Relaxed structures: ZrVF6

One point defect at a time was put into ZrVF6: V vacancy; Zr-on-V antisite; Zr vacancy. The perfect cell has 32 atoms. Its lattice was held, and the atoms relaxed.

A neutral V vacancy in ZrVF6 (I4/mmm), 32-atom cell, spin-polarized, relaxed in r2SCAN (VASP):
{"group": "I4/mmm", "cell": {"a": 8.145, "c": 16.284}, "sites": [["F", "4e", 0, 0, 0.1326], ["F", "4e", 0, 0, 0.3772], ["F", "8g", 0, 0.5, 0.1267], ["F", "8i", 0, 0.2639, 0], ["F", "8j", 0, 0.2383, 0.5], ["F", "16n", 0, 0.2529, 0.2534], ["V", "2b", 0, 0, 0.5], ["V", "4d", 0, 0.5, 0.25], ["Zr", "4c", 0, 0.5, 0], ["Zr", "4e", 0, 0, 0.2476]]}

A neutral V vacancy in ZrVF6 (I4/mmm), 32-atom cell, spin-polarized, relaxed in PBEsol (VASP):
{"group": "I4/mmm", "cell": {"a": 8.081, "c": 16.154}, "sites": [["F", "4e", 0, 0, 0.1316], ["F", "4e", 0, 0, 0.3769], ["F", "8g", 0, 0.5, 0.129], ["F", "8i", 0, 0.2628, 0], ["F", "8j", 0, 0.2408, 0.5], ["F", "16n", 0, 0.2534, 0.2531], ["V", "2b", 0, 0, 0.5], ["V", "4d", 0, 0.5, 0.25], ["Zr", "4c", 0, 0.5, 0], ["Zr", "4e", 0, 0, 0.2475]]}

A neutral Zr vacancy in ZrVF6 (I4/mmm), 32-atom cell, spin-polarized, relaxed in r2SCAN (VASP):
{"group": "I4/mmm", "cell": {"a": 8.145, "c": 16.284}, "sites": [["F", "4e", 0, 0, 0.14], ["F", "4e", 0, 0, 0.3761], ["F", "8g", 0, 0.5, 0.1251], ["F", "8i", 0, 0.2829, 0], ["F", "8j", 0, 0.2499, 0.5], ["F", "16n", 0, 0.2515, 0.2554], ["V", "4c", 0, 0.5, 0], ["V", "4e", 0, 0, 0.2494], ["Zr", "2b", 0, 0, 0.5], ["Zr", "4d", 0, 0.5, 0.25]]}

A neutral Zr vacancy in ZrVF6 (I4/mmm), 32-atom cell, spin-polarized, relaxed in PBEsol (VASP):
{"group": "I4/mmm", "cell": {"a": 8.081, "c": 16.154}, "sites": [["F", "4e", 0, 0, 0.1398], ["F", "4e", 0, 0, 0.3751], ["F", "8g", 0, 0.5, 0.1245], ["F", "8i", 0, 0.2817, 0], ["F", "8j", 0, 0.2508, 0.5], ["F", "16n", 0, 0.2499, 0.2542], ["V", "4c", 0, 0.5, 0], ["V", "4e", 0, 0, 0.2491], ["Zr", "2b", 0, 0, 0.5], ["Zr", "4d", 0, 0.5, 0.25]]}
